Relaxed structures: W2Si3Ge

One point defect at a time was put into W2Si3Ge: Ge vacancy; Si-on-W antisite (next to 2 Ge and 8 Si). The perfect cell has 36 atoms. Its lattice was held, and the atoms relaxed.

A neutral Ge vacancy in W2Si3Ge (Amm2), 36-atom cell, relaxed in r2SCAN (VASP):
{"group": "Amm2", "cell": {"a": 9.17, "b": 13.755, "c": 7.896}, "sites": [["Ge", "2b", 0.5, 0, 0.3295], ["Ge", "4d", 0, 0.1663, 0.8314], ["Ge", "4e", 0.5, 0.1668, 0.8326], ["Si", "2a", 0, 0, 0.6448], ["Si", "2b", 0.5, 0, 0.6646], ["Si", "4c", 0.2298, 0, 0.1705], ["Si", "4c", 0.2501, 0, 0.8355], ["Si", "4d", 0, 0.1565, 0.1716], ["Si", "4e", 0.5, 0.1658, 0.1656], ["Si", "8f", 0.2449, 0.1633, 0.3359], ["Si", "8f", 0.249, 0.167, 0.6633], ["W", "2a", 0, 0, 0.9887], ["W", "2b", 0.5, 0, 0.9999], ["W", "4c", 0.2547, 0, 0.5052], ["W", "4d", 0, 0.1713, 0.5026], ["W", "4e", 0.5, 0.1671, 0.4993], ["W", "8f", 0.2519, 0.1673, 0.0034]]}

A neutral Ge vacancy in W2Si3Ge (Amm2), 36-atom cell, relaxed in PBEsol (GPAW):
{"group": "Amm2", "cell": {"a": 9.143, "b": 13.717, "c": 7.917}, "sites": [["Ge", "2b", 0.5, 0, 0.329], ["Ge", "4d", 0, 0.1665, 0.831], ["Ge", "4e", 0.5, 0.1667, 0.8325], ["Si", "2a", 0, 0, 0.6441], ["Si", "2b", 0.5, 0, 0.6646], ["Si", "4c", 0.2291, 0, 0.1718], ["Si", "4c", 0.2502, 0, 0.8351], ["Si", "4d", 0, 0.156, 0.1723], ["Si", "4e", 0.5, 0.1658, 0.1659], ["Si", "8f", 0.2456, 0.1638, 0.3356], ["Si", "8f", 0.2489, 0.167, 0.6637], ["W", "2a", 0, 0, 0.9884], ["W", "2b", 0.5, 0, 0.9999], ["W", "4c", 0.2546, 0, 0.5048], ["W", "4d", 0, 0.1712, 0.5025], ["W", "4e", 0.5, 0.1671, 0.4993], ["W", "8f", 0.2518, 0.1672, 0.0033]]}

A neutral Si-on-W antisite (next to 2 Ge and 8 Si) in W2Si3Ge (Amm2), 36-atom cell, relaxed in r2SCAN (VASP):
{"group": "Amm2", "cell": {"a": 9.17, "b": 13.755, "c": 7.896}, "sites": [["Ge", "4c", 0.2497, 0, 0.3334], ["Ge", "8f", 0.2495, 0.167, 0.8325], ["Si", "2a", 0, 0, 0.163], ["Si", "2a", 0, 0, 0.8355], ["Si", "2b", 0.5, 0, 0.1624], ["Si", "2b", 0.5, 0, 0.5184], ["Si", "2b", 0.5, 0, 0.8386], ["Si", "4c", 0.2441, 0, 0.6647], ["Si", "4d", 0, 0.1654, 0.3345], ["Si", "4d", 0, 0.1659, 0.6625], ["Si", "4e", 0.5, 0.1698, 0.3349], ["Si", "4e", 0.5, 0.1712, 0.6631], ["Si", "8f", 0.2495, 0.1665, 0.1645], ["W", "2a", 0, 0, 0.5035], ["W", "4c", 0.2483, 0, 0.9989], ["W", "4d", 0, 0.1687, 0.0027], ["W", "4e", 0.5, 0.1655, 0.0032], ["W", "8f", 0.2499, 0.1664, 0.4987]]}

A neutral Si-on-W antisite (next to 2 Ge and 8 Si) in W2Si3Ge (Amm2), 36-atom cell, relaxed in PBEsol (GPAW):
{"group": "Amm2", "cell": {"a": 9.143, "b": 13.717, "c": 7.917}, "sites": [["Ge", "4c", 0.2492, 0, 0.333], ["Ge", "8f", 0.2497, 0.1669, 0.8325], ["Si", "2a", 0, 0, 0.1634], ["Si", "2a", 0, 0, 0.8352], ["Si", "2b", 0.5, 0, 0.162], ["Si", "2b", 0.5, 0, 0.5142], ["Si", "2b", 0.5, 0, 0.838], ["Si", "4c", 0.2444, 0, 0.6652], ["Si", "4d", 0, 0.1654, 0.3342], ["Si", "4d", 0, 0.1659, 0.6632], ["Si", "4e", 0.5, 0.1695, 0.3347], ["Si", "4e", 0.5, 0.1707, 0.6637], ["Si", "8f", 0.2496, 0.1665, 0.1649], ["W", "2a", 0, 0, 0.5035], ["W", "4c", 0.2481, 0, 0.9989], ["W", "4d", 0, 0.1687, 0.0028], ["W", "4e", 0.5, 0.1657, 0.0033], ["W", "8f", 0.2497, 0.1664, 0.499]]}
